Relaxed structures: MnFe7

In MnFe7, one Mn atom in 4 was replaced by Cr or Cd. All runs used one cell of 32 atoms, in which the atoms and the lattice relaxed.

MnFe7 (I4/mmm), spin-polarized, relaxed in r2SCAN (doubtful):
{"group": "I4/mmm", "cell": {"a": 4.017, "c": 11.421}, "sites": [["Fe", "2b", 0, 0, 0.5], ["Fe", "4e", 0, 0, 0.2507], ["Fe", "8g", 0, 0.5, 0.1239], ["Mn", "2a", 0, 0, 0]]}

Cr substituting for Mn in MnFe7 (I4/mmm), 1 in 4, spin-polarized, relaxed in r2SCAN (doubtful):
{"group": "I4/mmm", "cell": {"a": 5.689, "c": 22.882}, "sites": [["Cr", "2a", 0, 0, 0], ["Fe", "4c", 0, 0.5, 0], ["Fe", "4e", 0, 0, 0.1253], ["Fe", "4e", 0, 0, 0.25], ["Fe", "4e", 0, 0, 0.3739], ["Fe", "8g", 0, 0.5, 0.125], ["Fe", "16m", 0.2471, 0.2471, 0.4372], ["Fe", "16m", 0.2496, 0.2496, 0.1882], ["Mn", "2b", 0, 0, 0.5], ["Mn", "4d", 0, 0.5, 0.25]]}

Cr substituting for Mn in MnFe7 (I4/mmm), 1 in 4, spin-polarized, relaxed in PBEsol (doubtful):
{"group": "I4/mmm", "cell": {"a": 5.581, "c": 22.268}, "sites": [["Cr", "2a", 0, 0, 0], ["Fe", "4c", 0, 0.5, 0], ["Fe", "4e", 0, 0, 0.125], ["Fe", "4e", 0, 0, 0.2499], ["Fe", "4e", 0, 0, 0.3746], ["Fe", "8g", 0, 0.5, 0.1254], ["Fe", "16m", 0.2498, 0.2498, 0.4377], ["Fe", "16m", 0.2498, 0.2498, 0.1882], ["Mn", "2b", 0, 0, 0.5], ["Mn", "4d", 0, 0.5, 0.25]]}

Cd substituting for Mn in MnFe7 (I4/mmm), 1 in 4, spin-polarized, relaxed in PBEsol:
{"group": "I4/mmm", "cell": {"a": 5.612, "c": 22.457}, "sites": [["Cd", "2a", 0, 0, 0], ["Fe", "4c", 0, 0.5, 0], ["Fe", "4e", 0, 0, 0.1255], ["Fe", "4e", 0, 0, 0.2494], ["Fe", "4e", 0, 0, 0.3712], ["Fe", "8g", 0, 0.5, 0.1271], ["Fe", "16m", 0.2397, 0.2397, 0.4343], ["Fe", "16m", 0.2493, 0.2493, 0.1892], ["Mn", "2b", 0, 0, 0.5], ["Mn", "4d", 0, 0.5, 0.25]]}
